Relaxed structures: BaGe3Se4

In BaGe3Se4, a fraction x of the Se atoms was replaced by Te. Every composition used one cell of 16 atoms with 8 of these sites, and the atoms and the lattice relaxed.

BaGe3Se4 (Pm), relaxed in PBEsol (GPAW):
{"group": "Pm", "cell": {"a": 4.38, "b": 4.025, "c": 11.428, "beta": 90.36}, "sites": [["Ba", "1a", 0.9852, 0, 0.0012], ["Ge", "1a", 0.2374, 0, 0.5052], ["Ge", "1b", 0.5469, 0.5, 0.6964], ["Ge", "1b", 0.8094, 0.5, 0.2358], ["Se", "1a", 0.4425, 0, 0.2365], ["Se", "1a", 0.9297, 0, 0.7031], ["Se", "1b", 0.4841, 0.5, 0.912], ["Se", "1b", 0.884, 0.5, 0.4477]]}

BaGe3Te2Se2 (Pm), relaxed in PBEsol (GPAW):
{"group": "Pm", "cell": {"a": 4.28, "b": 4.194, "c": 12.395, "beta": 96.77}, "sites": [["Ba", "1a", 0.9781, 0, 0.0024], ["Ge", "1a", 0.1846, 0, 0.5303], ["Ge", "1b", 0.554, 0.5, 0.2822], ["Ge", "1b", 0.8183, 0.5, 0.7486], ["Se", "1b", 0.5038, 0.5, 0.0785], ["Se", "1b", 0.7877, 0.5, 0.5451], ["Te", "1a", 0.1048, 0, 0.3016], ["Te", "1a", 0.3882, 0, 0.7732]]}

BaGe3Te4 (Pm), relaxed in PBEsol (GPAW):
{"group": "Pm", "cell": {"a": 4.34, "b": 4.257, "c": 13.036, "beta": 98.29}, "sites": [["Ba", "1a", 0.0082, 0, 0.9805], ["Ge", "1a", 0.2923, 0, 0.5255], ["Ge", "1b", 0.6223, 0.5, 0.2966], ["Ge", "1b", 0.9963, 0.5, 0.7516], ["Te", "1a", 0.1927, 0, 0.3109], ["Te", "1a", 0.4295, 0, 0.7677], ["Te", "1b", 0.5546, 0.5, 0.0869], ["Te", "1b", 0.8468, 0.5, 0.5421]]}
